Relaxed structures: TaRuRhCo

Superlattices of TaRuRhCo and TiRuRhCo were built with (001) interfaces. Each has n planes of Ta and then n of Ti, and n was varied. Indices refer to the conventional cell of the ordered crystal (Pmmm). On the tetragonal axes of the simpler crystal in which Co and Ru aren't told apart, (001) is of the type {100}. Each stands free: its atoms and lattice relaxed, so the two kinds of layer share one in-plane lattice. The two pure crystals are given unstrained, in the same structure.

TaTiRu2Rh2Co2 (Pmmm), 1 + 1 superlattice, relaxed in PBE (SIESTA):
{"group": "Pmmm", "cell": {"a": 3.732, "b": 3.837, "c": 7.644}, "sites": [["Co", "2s", 0.5, 0, 0.248], ["Rh", "2r", 0, 0.5, 0.2464], ["Ru", "1a", 0, 0, 0], ["Ru", "1c", 0, 0, 0.5], ["Ta", "1h", 0.5, 0.5, 0.5], ["Ti", "1f", 0.5, 0.5, 0]]}

TaTiRu2Rh2Co2 (Pmmm), 2 + 2 superlattice, relaxed in PBEsol (VASP):
{"group": "Pmmm", "cell": {"a": 3.693, "b": 3.773, "c": 15.093}, "sites": [["Co", "1b", 0.5, 0, 0], ["Co", "1d", 0.5, 0, 0.5], ["Co", "2s", 0.5, 0, 0.247], ["Rh", "1e", 0, 0.5, 0], ["Rh", "1g", 0, 0.5, 0.5], ["Rh", "2r", 0, 0.5, 0.2462], ["Ru", "2q", 0, 0, 0.123], ["Ru", "2q", 0, 0, 0.3733], ["Ta", "2t", 0.5, 0.5, 0.3726], ["Ti", "2t", 0.5, 0.5, 0.1229]]}

TaTiRu2Rh2Co2 (Pmmm), 2 + 2 superlattice, relaxed in PBE (SIESTA):
{"group": "Pmmm", "cell": {"a": 3.73, "b": 3.832, "c": 15.32}, "sites": [["Co", "1b", 0.5, 0, 0], ["Co", "1d", 0.5, 0, 0.5], ["Co", "2s", 0.5, 0, 0.2475], ["Rh", "1e", 0, 0.5, 0], ["Rh", "1g", 0, 0.5, 0.5], ["Rh", "2r", 0, 0.5, 0.2464], ["Ru", "2q", 0, 0, 0.1231], ["Ru", "2q", 0, 0, 0.3735], ["Ta", "2t", 0.5, 0.5, 0.3726], ["Ti", "2t", 0.5, 0.5, 0.1229]]}

TiRuRhCo (Pmmm), relaxed in PBE (SIESTA):
{"group": "Pmmm", "cell": {"a": 3.664, "b": 3.799, "c": 3.847}, "sites": [["Co", "1b", 0.5, 0, 0], ["Rh", "1c", 0, 0, 0.5], ["Ru", "1e", 0, 0.5, 0], ["Ti", "1h", 0.5, 0.5, 0.5]]}
